Relaxed structures: AgAl6

The amount of Pb in AgAl6 was varied, by putting it in place of one Al atom (next to 2 Ag and 10 Al) in cells of 28, 14 and 7 atoms. In each cell the atoms and the lattice relaxed.

Pb substituting for Al (next to 2 Ag and 10 Al) in AgAl6 (C2/m), 4.17% Pb, relaxed in PBEsol (VASP):
28
Lattice="0.9375 4.0802 -6.3016 0.9375 -4.0802 -6.3016 -9.2084 0 0.0213" pbc="T T T"
Al 0.57 0 -12.178
Pb -2.346 0 -11.183
Al -5.204 0 -10.306
Ag 1.336 0 -9.511
Al -5.976 -2.034 -8.537
Al -1.229 0 -8.453
Al -5.976 2.034 -8.537
Al -4.088 0 -7.663
Al 0.523 -2.062 -7.632
Al 0.523 2.062 -7.632
Al -2.208 -1.973 -6.786
Al -6.912 0 -6.809
Al -2.208 1.973 -6.786
Al -5.139 -1.938 -5.863
Al -5.139 1.938 -5.863
Al -0.38 0 -5.827
Al -7.806 -2.03 -4.977
Al -3.222 0 -4.987
Al -7.806 2.03 -4.977
Al -6.023 0 -4.081
Al -1.305 -1.933 -4.045
Al -1.305 1.933 -4.045
Ag -8.669 0 -3.11
Ag -4.208 -1.873 -3.037
Ag -4.208 1.873 -3.037
Al -2.279 0 -2.214
Al -5.14 0 -1.336
Al -7.781 0 -0.431

Pb substituting for Al (next to 2 Ag and 10 Al) in AgAl6 (C2/m), 8.33% Pb, relaxed in PBEsol (VASP):
14
Lattice="-4.3868 1.9231 -0.1165 1.042 4.5845 -6.4027 0.5824 -4.1728 -6.202" pbc="T T T"
Al -0.695 2.113 -10.258
Ag 1.052 0.05 -9.341
Al -1.567 0.032 -8.475
Al 0.655 2.395 -7.803
Al 0.084 -1.996 -7.549
Al -2.061 2.322 -6.977
Al -2.537 -2.295 -6.846
Al -0.379 0.379 -5.993
Al -0.355 4.436 -5.933
Al -3.005 4.355 -5.193
Pb -3.264 -0.071 -4.931
Al -1.327 2.319 -4.194
Ag -3.935 2.417 -3.328
Al -2.003 -0.112 -2.226

Pb substituting for Al (next to 2 Ag and 10 Al) in AgAl6 (C2/m), 16.7% Pb, relaxed in PBEsol (VASP):
7
Lattice="0 -4.0214 0 -4.4054 2.0107 -0.0043 0.8856 0 -7.5404" pbc="T T T"
Al -0.469 0 -7.461
Pb -3.117 0 -5.923
Al -1.308 -2.011 -4.416
Ag -3.959 -2.011 -3.489
Al -2.183 0 -2.656
Al -0.413 -2.011 -1.668
Al -3.074 -2.011 -0.795
